BaSrZn2O2S2 (Amm2)

BaSrZn2O2S2 was derived from SrZnOS (Cmcm; itself made from BaZnOS by substitution) by replacing 50% of the Sr by Ba in an ordered pattern.

Method
We optimised the atoms and lattice with plane-wave PBEsol in our DFT code, keeping the symmetry. We then ran the hybrid HSE06@PBE (GPAW) on the result. For comparison we relaxed it with the machine-learned potential MACE-MPA-0.

Computing times, on virtual CPUs of a shared Intel Xeon (Granite Rapids) server
Method | k-points | One run
PBEsol (our DFT code) | 7×7×5 | 31 s on 1 CPU
r2SCAN+D3(BJ) (our DFT code) | 7×7×5 | 54 s on 1 CPU
HSE06@PBE (GPAW) | 4×4×3 | not given
MACE-MPA-0 | n/a | under 1 s on 1 CPU
One run is the wall time to compute the 8-atom cell from scratch, at fixed geometry with those k-points, plus any analysis of its bands, orbitals and charges, which differs between methods.

The formation energy's elemental references include the S8 molecule.

Structure
The crystal is orthorhombic (Amm2). Its primitive cell in fractional coordinates:
a, b, c = 6.569, 6.569, 5.952 Å; α, β, γ = 90°, 90°, 145.9°
O 0.5035 0.4965 0.9919
O 0.5035 0.4965 0.5081
S 0.7968 0.2032 0.75
S 0.1972 0.8028 0.25
Zn 0.3969 0.6031 0.75
Zn 0.6023 0.3977 0.25
Ba 0.8957 0.1043 0.25
Sr 0.1041 0.8959 0.75

Properties
Property | PBEsol | HSE06@PBE | MACE-MPA-0
Band gap (eV) | 2.25 | 3.56 | n/a
Formation energy (eV/atom) | −1.853 | n/a | −1.840
Volume per atom (Å³) | 18.00 | n/a | 19.20
Bulk modulus (GPa) | 71 | n/a | 61
Harmonic-mean electron mass (m_e) | 0.422 | n/a | n/a

In PBEsol the gap is indirect; the valence edge is mainly S p and O p; the conduction edge is mainly Ba d and Sr d. Local-orbital optB88-vdW in the program SIESTA disagrees on the harmonic-mean electron mass, giving 0.243 m_e.

Stability
At 0 K, PBEsol finds no imaginary vibration at the zone centre. Its PBEsol energy of mixing from SrZnOS and BaZnOS in the Cmcm structure is +5 meV/atom.